Relaxed structures: NaAsNF

In NaAsNF, every Na atom was replaced by Li or Ag. Each began in the structure of NaAsNF, and the atoms and the lattice relaxed within its symmetry.

NaAsNF (R3m), relaxed in PBE+D3(BJ) (VASP):
{"group": "R3m", "cell": {"a": 3.125, "c": 18.281}, "sites": [["As", "3a", 0, 0, 0.0161], ["F", "3a", 0, 0, 0.2389], ["N", "3a", 0, 0, 0.7373], ["Na", "3a", 0, 0, 0.5077]]}

AgAsNF (R3m), held on the lattice of NaAsNF, relaxed in PBE+D3(BJ) (VASP):
{"group": "R3m", "cell": {"a": 3.125, "c": 18.282}, "sites": [["Ag", "3a", 0, 0, 0.4996], ["As", "3a", 0, 0, 0.0139], ["F", "3a", 0, 0, 0.2523], ["N", "3a", 0, 0, 0.7342]]}
